Relaxed structures: SnSi2CGe2

Films of SnSi2CGe2 with (100) faces were cut to different thicknesses. Each has the bulk's composition, and bare surfaces. Indices refer to the conventional cell of the ordered crystal (Imm2). The in-plane lattice was held at the bulk's, and all atoms relaxed.

SnSi2CGe2 (Imm2), relaxed in LDA (GPAW):
{"group": "Imm2", "cell": {"a": 3.765, "b": 11.13, "c": 5.322}, "sites": [["C", "2a", 0, 0, 0.2121], ["Ge", "4d", 0, 0.3249, 0.2679], ["Si", "4d", 0, 0.1438, 0.0291], ["Sn", "2b", 0, 0.5, 0.9439]]}

SnSi2CGe2 (Imm2), relaxed in PBEsol (VASP):
{"group": "Imm2", "cell": {"a": 3.804, "b": 11.228, "c": 5.373}, "sites": [["C", "2a", 0, 0, 0.7899], ["Ge", "4d", 0, 0.3243, 0.731], ["Si", "4d", 0, 0.1435, 0.9708], ["Sn", "2b", 0, 0.5, 0.0565]]}

The (100) surface of SnSi2CGe2 (Imm2), 3.8 Å film, relaxed in LDA (GPAW):
12
Lattice="11.1297 0 0 0 5.3224 0 0 0 14.8833" pbc="T T F"
Ge 2.241 1.457 5.958
Ge 8.888 1.457 5.958
Sn 0 2.453 6.897
C 5.565 1.761 7.295
Si 3.901 2.424 7.411
Si 7.229 2.424 7.411
Si 1.664 5.085 7.472
Si 9.466 5.085 7.472
C 0 4.422 7.588
Sn 5.565 5.114 7.987
Ge 3.324 4.118 8.926
Ge 7.806 4.118 8.926

The (100) surface of SnSi2CGe2 (Imm2), 3.8 Å film, relaxed in PBEsol (VASP):
12
Lattice="11.2285 0 0 0 5.373 0 0 0 14.8833" pbc="T T F"
Ge 2.27 1.469 5.937
Ge 8.959 1.469 5.937
Sn 0 2.473 6.907
C 5.614 1.791 7.283
Si 3.937 2.444 7.418
Si 7.291 2.444 7.418
Si 1.677 5.13 7.466
Si 9.551 5.13 7.466
C 0 4.477 7.601
Sn 5.614 5.159 7.977
Ge 3.344 4.156 8.946
Ge 7.884 4.156 8.946

The (100) surface of SnSi2CGe2 (Imm2), 5.6 Å film, relaxed in LDA (GPAW):
18
Lattice="11.1297 0 0 0 5.3224 0 0 0 16.7665" pbc="T T F"
Ge 1.954 1.059 6.105
Ge 9.176 1.059 6.105
C 5.565 1.813 6.69
Sn 0 2.798 6.781
Si 3.87 2.264 6.907
Si 7.259 2.264 6.907
Si 1.49 0.215 8.383
Si 9.64 0.215 8.383
Sn 5.565 0.36 8.383
Ge 3.465 4.128 8.383
Ge 7.664 4.128 8.383
C 0 4.368 8.383
Si 3.87 2.264 9.86
Si 7.259 2.264 9.86
Sn 0 2.798 9.985
C 5.565 1.813 10.077
Ge 1.954 1.059 10.662
Ge 9.176 1.059 10.662

The (100) surface of SnSi2CGe2 (Imm2), 5.6 Å film, relaxed in PBEsol (VASP):
18
Lattice="11.2285 0 0 0 5.373 0 0 0 16.7665" pbc="T T F"
Ge 1.987 1.061 6.082
Ge 9.241 1.061 6.082
C 5.614 1.843 6.663
Sn 0 2.82 6.765
Si 3.911 2.277 6.92
Si 7.317 2.277 6.92
Si 1.49 0.231 8.383
Si 9.739 0.231 8.383
Sn 5.614 0.364 8.383
Ge 3.482 4.175 8.383
Ge 7.747 4.175 8.383
C 0 4.419 8.383
Si 3.911 2.277 9.846
Si 7.317 2.277 9.846
Sn 0 2.82 10.002
C 5.614 1.843 10.104
Ge 1.987 1.061 10.685
Ge 9.241 1.061 10.685

The (100) surface of SnSi2CGe2 (Imm2), 7.5 Å film, relaxed in LDA (GPAW):
24
Lattice="11.1297 0 0 0 5.3224 0 0 0 18.6498" pbc="T T F"
Ge 1.955 1.069 6.121
Ge 9.175 1.069 6.121
C 5.565 1.751 6.723
Si 3.887 2.291 6.866
Si 7.242 2.291 6.866
Sn 0 2.707 6.878
Si 1.562 0.009 8.316
Si 9.568 0.009 8.316
Sn 5.565 0.366 8.375
Ge 3.556 4.047 8.374
Ge 7.574 4.047 8.374
C 0 4.296 8.41
C 5.565 1.635 10.239
Ge 2.009 1.386 10.276
Ge 9.121 1.386 10.276
Si 4.003 2.67 10.334
Si 7.127 2.67 10.334
Sn 0 3.027 10.275
Sn 5.565 0.046 11.772
Si 1.678 4.952 11.784
Si 9.452 4.952 11.784
C 0 4.412 11.927
Ge 3.61 3.73 12.529
Ge 7.52 3.73 12.529

The (100) surface of SnSi2CGe2 (Imm2), 7.5 Å film, relaxed in PBEsol (VASP):
24
Lattice="11.2285 0 0 0 5.373 0 0 0 18.6498" pbc="T T F"
Ge 1.987 1.072 6.078
Ge 9.242 1.072 6.078
C 5.614 1.78 6.676
Si 3.927 2.307 6.854
Si 7.302 2.307 6.854
Sn 0 2.72 6.857
Si 1.572 0.013 8.298
Si 9.656 0.013 8.298
Sn 5.614 0.381 8.369
Ge 3.582 4.082 8.372
Ge 7.646 4.082 8.372
C 0 4.349 8.393
Ge 2.032 1.396 10.278
Ge 9.196 1.396 10.278
C 5.614 1.662 10.257
Sn 0 3.068 10.281
Si 4.042 2.7 10.352
Si 7.187 2.7 10.352
Sn 5.614 0.033 11.793
Si 1.688 4.993 11.796
Si 9.541 4.993 11.796
C 0 4.467 11.973
Ge 3.628 3.759 12.572
Ge 7.601 3.759 12.572
